Relaxed structures: Al2PAs

Shear strain was applied to Al2PAs between [001] and [110]. The strain is the decrease of the right angle between them, in hundredths of a radian. Indices refer to the conventional cell of the ordered crystal (P-4m2). On the cubic axes of the simpler crystal in which P and As aren't told apart, [001] is of the type <100> and [110] is of the type <100>. Only the atoms relaxed in the strained cells.

Al2PAs (P-4m2), +1.5% shear strain between [001] and [110], relaxed in PBE (VASP):
{"group": "C2", "cell": {"a": 5.621, "b": 5.621, "c": 11.22, "beta": 90.86}, "sites": [["Al", "2a", 0, 0.5013, 0], ["Al", "2b", 0, 0.5009, 0.5], ["Al", "4c", 0.0005, 0.0011, 0.7405], ["As", "4c", 0.2497, 0.2487, 0.1298], ["P", "4c", 0.2497, 0.7492, 0.3798]]}

Al2PAs (P-4m2), +3% shear strain between [001] and [110], relaxed in PBE (VASP):
{"group": "C2", "cell": {"a": 5.621, "b": 5.621, "c": 11.221, "beta": 91.72}, "sites": [["Al", "2a", 0, 0.5025, 0], ["Al", "2b", 0, 0.5018, 0.5], ["Al", "4c", 0.001, 0.0021, 0.7405], ["As", "4c", 0.2493, 0.2474, 0.1298], ["P", "4c", 0.2494, 0.7484, 0.3798]]}

Al2PAs (P-4m2), +4.5% shear strain between [001] and [110], relaxed in PBE (VASP):
{"group": "C2", "cell": {"a": 5.622, "b": 5.621, "c": 11.223, "beta": 92.58}, "sites": [["Al", "2a", 0, 0.5038, 0], ["Al", "2b", 0, 0.5027, 0.5], ["Al", "4c", 0.0016, 0.0032, 0.7405], ["As", "4c", 0.2489, 0.246, 0.1298], ["P", "4c", 0.249, 0.7475, 0.3798]]}
